Relaxed structures: Mg2CdZn3O6

A uniaxial stress strained Mg2CdZn3O6 along [0001]. Positive strain is tensile. The atoms and the rest of the lattice relaxed, so that the only stress is the imposed one.

Mg2CdZn3O6 (R3), -1.2% uniaxial strain along [0001], relaxed in PBEsol:
{"group": "R3", "cell": {"a": 5.76, "c": 15.52}, "sites": [["Cd", "3a", 0, 0, 0.8383], ["Mg", "3a", 0, 0, 0.1637], ["Mg", "3a", 0, 0, 0.5054], ["O", "3a", 0, 0, 0.0346], ["O", "3a", 0, 0, 0.3767], ["O", "3a", 0, 0, 0.6965], ["O", "9b", 0.0053, 0.6409, 0.8741], ["Zn", "9b", 0.0007, 0.6747, 0.334]]}

Mg2CdZn3O6 (R3), +1.2% uniaxial strain along [0001], relaxed in PBEsol:
{"group": "R3", "cell": {"a": 5.714, "c": 15.897}, "sites": [["Cd", "3a", 0, 0, 0.1642], ["Mg", "3a", 0, 0, 0.4962], ["Mg", "3a", 0, 0, 0.8365], ["O", "3a", 0, 0, 0.3023], ["O", "3a", 0, 0, 0.6224], ["O", "3a", 0, 0, 0.9633], ["O", "9b", 0.0303, 0.6921, 0.4578], ["Zn", "9b", 0.0003, 0.6741, 0.6674]]}

Mg2CdZn3O6 (R3), +2.4% uniaxial strain along [0001], relaxed in PBEsol:
{"group": "R3", "cell": {"a": 5.693, "c": 16.086}, "sites": [["Cd", "3a", 0, 0, 0.1656], ["Mg", "3a", 0, 0, 0.4967], ["Mg", "3a", 0, 0, 0.8366], ["O", "3a", 0, 0, 0.302], ["O", "3a", 0, 0, 0.622], ["O", "3a", 0, 0, 0.9623], ["O", "9b", 0.0297, 0.6917, 0.4571], ["Zn", "9b", 0.0009, 0.6742, 0.668]]}

Mg2CdZn3O6 (R3), +2.4% uniaxial strain along [0001], other dimensions held, relaxed in PBEsol:
{"group": "R3", "cell": {"a": 5.736, "c": 16.086}, "sites": [["Cd", "3a", 0, 0, 0.835], ["Mg", "3a", 0, 0, 0.1639], ["Mg", "3a", 0, 0, 0.5034], ["O", "3a", 0, 0, 0.0374], ["O", "3a", 0, 0, 0.3775], ["O", "3a", 0, 0, 0.6979], ["O", "9b", 0.0045, 0.6418, 0.8759], ["Zn", "9b", 0.0071, 0.6671, 0.9989]]}
